Relaxed structures: Sc2CuSi3

In Sc2CuSi3, one Sc atom in 12 (next to 2 Cu and 10 Si) was replaced by Ti, Y or Lu. All runs used one cell of 36 atoms, in which the atoms and the lattice relaxed.

Sc2CuSi3 (Fmmm), relaxed in r2SCAN:
{"group": "Fmmm", "cell": {"a": 7.463, "b": 7.808, "c": 13.529}, "sites": [["Cu", "8i", 0, 0, 0.1669], ["Sc", "8f", 0.25, 0.25, 0.25], ["Sc", "8g", 0.243, 0, 0.5], ["Si", "8i", 0, 0, 0.3311], ["Si", "16m", 0, 0.244, 0.0846]]}

Sc2CuSi3 (Fmmm), relaxed in PBEsol:
{"group": "Fmmm", "cell": {"a": 7.282, "b": 7.803, "c": 13.521}, "sites": [["Cu", "8i", 0, 0, 0.3332], ["Sc", "8f", 0.25, 0.25, 0.25], ["Sc", "8g", 0.2432, 0, 0], ["Si", "8i", 0, 0, 0.1691], ["Si", "16m", 0, 0.2441, 0.4153]]}

Sc2CuSi3 (Fmmm), relaxed in r2SCAN+D3(BJ)-ATM:
{"group": "Fmmm", "cell": {"a": 7.401, "b": 7.785, "c": 13.49}, "sites": [["Cu", "8i", 0, 0, 0.3331], ["Sc", "8f", 0.25, 0.25, 0.25], ["Sc", "8g", 0.2431, 0, 0], ["Si", "8i", 0, 0, 0.1689], ["Si", "16m", 0, 0.2441, 0.4154]]}

Ti substituting for Sc (next to 2 Cu and 10 Si) in Sc2CuSi3 (Fmmm), 1 in 12, relaxed in r2SCAN:
{"group": "Fmm2", "cell": {"a": 7.791, "b": 13.525, "c": 22.189}, "sites": [["Cu", "8c", 0, 0.1668, 0.8338], ["Cu", "8c", 0, 0.167, 0.5013], ["Cu", "8c", 0, 0.1674, 0.1647], ["Sc", "4a", 0, 0, 0.2514], ["Sc", "4a", 0, 0, 0.4156], ["Sc", "4a", 0, 0, 0.5855], ["Sc", "4a", 0, 0, 0.7466], ["Sc", "4a", 0, 0, 0.9205], ["Sc", "8b", 0.25, 0.25, 0.0834], ["Sc", "8b", 0.25, 0.25, 0.2491], ["Sc", "8b", 0.25, 0.25, 0.4178], ["Si", "8c", 0, 0.1681, 0.6659], ["Si", "8c", 0, 0.1682, 0.0013], ["Si", "8c", 0, 0.1691, 0.3334], ["Si", "16e", 0.2417, 0.0842, 0.1651], ["Si", "16e", 0.2441, 0.0846, 0.8335], ["Si", "16e", 0.2448, 0.0843, 0.5014], ["Ti", "4a", 0, 0, 0.0793]]}

Ti substituting for Sc (next to 2 Cu and 10 Si) in Sc2CuSi3 (Fmmm), 1 in 12, relaxed in PBEsol:
{"group": "Fmm2", "cell": {"a": 7.785, "b": 13.519, "c": 21.662}, "sites": [["Cu", "8c", 0, 0.1669, 0.8336], ["Cu", "8c", 0, 0.1669, 0.5013], ["Cu", "8c", 0, 0.1674, 0.1646], ["Sc", "4a", 0, 0, 0.2513], ["Sc", "4a", 0, 0, 0.4156], ["Sc", "4a", 0, 0, 0.5854], ["Sc", "4a", 0, 0, 0.7469], ["Sc", "4a", 0, 0, 0.9201], ["Sc", "8b", 0.25, 0.25, 0.0834], ["Sc", "8b", 0.25, 0.25, 0.2492], ["Sc", "8b", 0.25, 0.25, 0.4178], ["Si", "8c", 0, 0.1682, 0.666], ["Si", "8c", 0, 0.1684, 0.0013], ["Si", "8c", 0, 0.1692, 0.3335], ["Si", "16e", 0.2418, 0.0842, 0.1651], ["Si", "16e", 0.2441, 0.0846, 0.8335], ["Si", "16e", 0.245, 0.0844, 0.5013], ["Ti", "4a", 0, 0, 0.0797]]}

Y substituting for Sc (next to 2 Cu and 10 Si) in Sc2CuSi3 (Fmmm), 1 in 12, relaxed in r2SCAN:
{"group": "Fmm2", "cell": {"a": 7.823, "b": 13.545, "c": 22.598}, "sites": [["Cu", "8c", 0, 0.1669, 0.1667], ["Cu", "8c", 0, 0.1669, 0.5004], ["Cu", "8c", 0, 0.1669, 0.8306], ["Sc", "4a", 0, 0, 0.0821], ["Sc", "4a", 0, 0, 0.2515], ["Sc", "4a", 0, 0, 0.4142], ["Sc", "4a", 0, 0, 0.5867], ["Sc", "4a", 0, 0, 0.7468], ["Sc", "8b", 0.25, 0.25, 0.0843], ["Sc", "8b", 0.25, 0.25, 0.2492], ["Sc", "8b", 0.25, 0.25, 0.4168], ["Si", "8c", 0, 0.1689, 0.6668], ["Si", "8c", 0, 0.1696, 0.3332], ["Si", "8c", 0, 0.1697, 0.0022], ["Si", "16e", 0.2428, 0.085, 0.5019], ["Si", "16e", 0.2439, 0.0847, 0.1668], ["Si", "16e", 0.2459, 0.0851, 0.8313], ["Y", "4a", 0, 0, 0.9185]]}

Y substituting for Sc (next to 2 Cu and 10 Si) in Sc2CuSi3 (Fmmm), 1 in 12, relaxed in PBEsol:
{"group": "Fmm2", "cell": {"a": 7.817, "b": 13.533, "c": 22.059}, "sites": [["Cu", "8c", 0, 0.1668, 0.4997], ["Cu", "8c", 0, 0.1669, 0.8334], ["Cu", "8c", 0, 0.1669, 0.1696], ["Sc", "4a", 0, 0, 0.2532], ["Sc", "4a", 0, 0, 0.4134], ["Sc", "4a", 0, 0, 0.5857], ["Sc", "4a", 0, 0, 0.7486], ["Sc", "4a", 0, 0, 0.9178], ["Sc", "8b", 0.25, 0.25, 0.0832], ["Sc", "8b", 0.25, 0.25, 0.2508], ["Sc", "8b", 0.25, 0.25, 0.4157], ["Si", "8c", 0, 0.169, 0.3331], ["Si", "8c", 0, 0.1697, 0.6666], ["Si", "8c", 0, 0.1699, 0.9977], ["Si", "16e", 0.243, 0.0851, 0.498], ["Si", "16e", 0.244, 0.0847, 0.8332], ["Si", "16e", 0.2459, 0.0851, 0.1688], ["Y", "4a", 0, 0, 0.0816]]}

Lu substituting for Sc (next to 2 Cu and 10 Si) in Sc2CuSi3 (Fmmm), 1 in 12, relaxed in r2SCAN:
{"group": "Fmm2", "cell": {"a": 7.816, "b": 13.535, "c": 22.485}, "sites": [["Cu", "8c", 0, 0.1668, 0.8322], ["Cu", "8c", 0, 0.1668, 0.1667], ["Cu", "8c", 0, 0.1669, 0.5001], ["Lu", "4a", 0, 0, 0.9186], ["Sc", "4a", 0, 0, 0.0816], ["Sc", "4a", 0, 0, 0.252], ["Sc", "4a", 0, 0, 0.4143], ["Sc", "4a", 0, 0, 0.5861], ["Sc", "4a", 0, 0, 0.7472], ["Sc", "8b", 0.25, 0.25, 0.0838], ["Sc", "8b", 0.25, 0.25, 0.2496], ["Sc", "8b", 0.25, 0.25, 0.4167], ["Si", "8c", 0, 0.1689, 0.6667], ["Si", "8c", 0, 0.1693, 0.001], ["Si", "8c", 0, 0.1694, 0.3333], ["Si", "16e", 0.2434, 0.0848, 0.5009], ["Si", "16e", 0.244, 0.0847, 0.1667], ["Si", "16e", 0.245, 0.0849, 0.8323]]}

Lu substituting for Sc (next to 2 Cu and 10 Si) in Sc2CuSi3 (Fmmm), 1 in 12, relaxed in PBEsol:
{"group": "Fmm2", "cell": {"a": 7.811, "b": 13.525, "c": 21.952}, "sites": [["Cu", "8c", 0, 0.1667, 0.832], ["Cu", "8c", 0, 0.1668, 0.5001], ["Cu", "8c", 0, 0.1668, 0.1667], ["Lu", "4a", 0, 0, 0.9185], ["Sc", "4a", 0, 0, 0.0817], ["Sc", "4a", 0, 0, 0.2519], ["Sc", "4a", 0, 0, 0.4144], ["Sc", "4a", 0, 0, 0.586], ["Sc", "4a", 0, 0, 0.7472], ["Sc", "8b", 0.25, 0.25, 0.0838], ["Sc", "8b", 0.25, 0.25, 0.2496], ["Sc", "8b", 0.25, 0.25, 0.4167], ["Si", "8c", 0, 0.169, 0.6668], ["Si", "8c", 0, 0.1695, 0.0012], ["Si", "8c", 0, 0.1695, 0.3334], ["Si", "16e", 0.2435, 0.0849, 0.501], ["Si", "16e", 0.244, 0.0847, 0.1667], ["Si", "16e", 0.2451, 0.0849, 0.8322]]}

Lu substituting for Sc (next to 2 Cu and 10 Si) in Sc2CuSi3 (Fmmm), 1 in 12, relaxed in r2SCAN+D3(BJ)-ATM:
{"group": "Fmm2", "cell": {"a": 7.793, "b": 13.496, "c": 22.298}, "sites": [["Cu", "8c", 0, 0.1668, 0.8321], ["Cu", "8c", 0, 0.1669, 0.5001], ["Cu", "8c", 0, 0.1669, 0.1667], ["Lu", "4a", 0, 0, 0.9186], ["Sc", "4a", 0, 0, 0.0817], ["Sc", "4a", 0, 0, 0.2519], ["Sc", "4a", 0, 0, 0.4143], ["Sc", "4a", 0, 0, 0.5861], ["Sc", "4a", 0, 0, 0.7472], ["Sc", "8b", 0.25, 0.25, 0.0838], ["Sc", "8b", 0.25, 0.25, 0.2496], ["Sc", "8b", 0.25, 0.25, 0.4167], ["Si", "8c", 0, 0.1689, 0.6667], ["Si", "8c", 0, 0.1693, 0.0011], ["Si", "8c", 0, 0.1693, 0.3333], ["Si", "16e", 0.2435, 0.0848, 0.5009], ["Si", "16e", 0.244, 0.0847, 0.1667], ["Si", "16e", 0.2451, 0.0849, 0.8323]]}
